Relaxed structures: TiTaNbCo9

A uniaxial stress strained TiTaNbCo9 along [001]. Positive strain is tensile. Indices refer to the conventional cell of the ordered crystal (Amm2). The atoms and the rest of the lattice relaxed, so that the only stress is the imposed one.

TiTaNbCo9 (Amm2), -3% uniaxial strain along [001], relaxed in PBE:
{"group": "Amm2", "cell": {"a": 3.66, "b": 5.118, "c": 14.945}, "sites": [["Co", "2a", 0, 0, 0.1664], ["Co", "2a", 0, 0, 0.5014], ["Co", "2a", 0, 0, 0.8321], ["Co", "4e", 0.5, 0.2472, 0.7489], ["Co", "4e", 0.5, 0.2472, 0.5844], ["Co", "4e", 0.5, 0.2498, 0.9167], ["Nb", "2a", 0, 0, 0.0006], ["Ta", "2a", 0, 0, 0.3329], ["Ti", "2a", 0, 0, 0.6667]]}

TiTaNbCo9 (Amm2), -4.5% uniaxial strain along [001], relaxed in PBE:
{"group": "Amm2", "cell": {"a": 3.689, "b": 5.12, "c": 14.714}, "sites": [["Co", "2a", 0, 0, 0.1664], ["Co", "2a", 0, 0, 0.5017], ["Co", "2a", 0, 0, 0.8319], ["Co", "4e", 0.5, 0.2472, 0.7489], ["Co", "4e", 0.5, 0.2472, 0.5844], ["Co", "4e", 0.5, 0.2498, 0.9167], ["Nb", "2a", 0, 0, 0.0004], ["Ta", "2a", 0, 0, 0.333], ["Ti", "2a", 0, 0, 0.6667]]}

TiTaNbCo9 (Amm2), -4.5% uniaxial strain along [001], other dimensions held, relaxed in PBE:
{"group": "Amm2", "cell": {"a": 3.63, "b": 5.135, "c": 14.714}, "sites": [["Co", "2a", 0, 0, 0.1664], ["Co", "2a", 0, 0, 0.5017], ["Co", "2a", 0, 0, 0.8319], ["Co", "4e", 0.5, 0.2468, 0.7488], ["Co", "4e", 0.5, 0.247, 0.5844], ["Co", "4e", 0.5, 0.2497, 0.9167], ["Nb", "2a", 0, 0, 0.0005], ["Ta", "2a", 0, 0, 0.3329], ["Ti", "2a", 0, 0, 0.6667]]}
